Relaxed structures: EuOCl

One point defect at a time was put into EuOCl: Eu vacancy; Eu interstitial; Li interstitial. The perfect cell has 24 atoms. Its lattice was held, and the atoms relaxed.

A neutral Eu vacancy in EuOCl (P4/nmm), 24-atom cell, spin-polarized, relaxed in PBEsol:
{"group": "I4mm", "cell": {"a": 7.833, "c": 13.419}, "sites": [["Cl", "2a", 0, 0, 0.3214], ["Cl", "2a", 0, 0, 0.8226], ["Cl", "4b", 0, 0.5, 0.3122], ["Cl", "8c", 0.2419, 0.2419, 0.6847], ["Eu", "2a", 0, 0, 0.5944], ["Eu", "4b", 0, 0.5, 0.0895], ["Eu", "8c", 0.2491, 0.2491, 0.9143], ["O", "8d", 0, 0.2473, 0.5025], ["O", "8d", 0, 0.2714, 0.9911]]}

A neutral Eu interstitial in EuOCl (P4/nmm), 24-atom cell, spin-polarized, relaxed in PBEsol:
25
Lattice="0 7.8333 0 -7.8333 0 0 3.9166 3.9166 6.7094" pbc="T T T"
O -1.951 1.944 0.001
O -5.868 1.944 0.483
Eu -5.868 4.189 1.004
Eu -5.868 7.532 1.004
Eu -1.951 3.977 1.12
Eu -1.951 7.744 1.12
Cl -3.942 5.861 2.418
Cl 0.039 5.861 2.418
Cl -3.373 1.944 2.647
Cl -0.529 1.944 2.647
Eu -5.868 1.944 2.741
Cl 1.965 4.058 4.212
Cl 1.965 7.664 4.212
Cl -1.951 4.155 4.322
Cl -1.951 7.566 4.322
Eu -3.936 9.777 5.478
Eu 0.034 9.777 5.478
Eu -3.869 5.861 5.658
Eu -0.034 5.861 5.658
O -1.951 9.777 6.407
O 1.965 9.777 6.579
O -3.911 7.862 6.696
O 0.008 7.862 6.696
O -3.911 11.692 6.696
O 0.008 11.692 6.696

A neutral Li interstitial in EuOCl (P4/nmm), 24-atom cell, spin-polarized, relaxed in PBEsol:
{"group": "I-4m2", "cell": {"a": 7.833, "c": 13.419}, "sites": [["Cl", "8i", 0, 0.2455, 0.3146], ["Cl", "8i", 0, 0.2501, 0.8153], ["Eu", "8i", 0, 0.2448, 0.084], ["Eu", "8i", 0, 0.2533, 0.5856], ["Li", "2c", 0, 0.5, 0.25], ["O", "2a", 0, 0, 0], ["O", "2b", 0, 0, 0.5], ["O", "4f", 0, 0.5, 0.0032], ["O", "8g", 0.2496, 0.2496, 0]]}
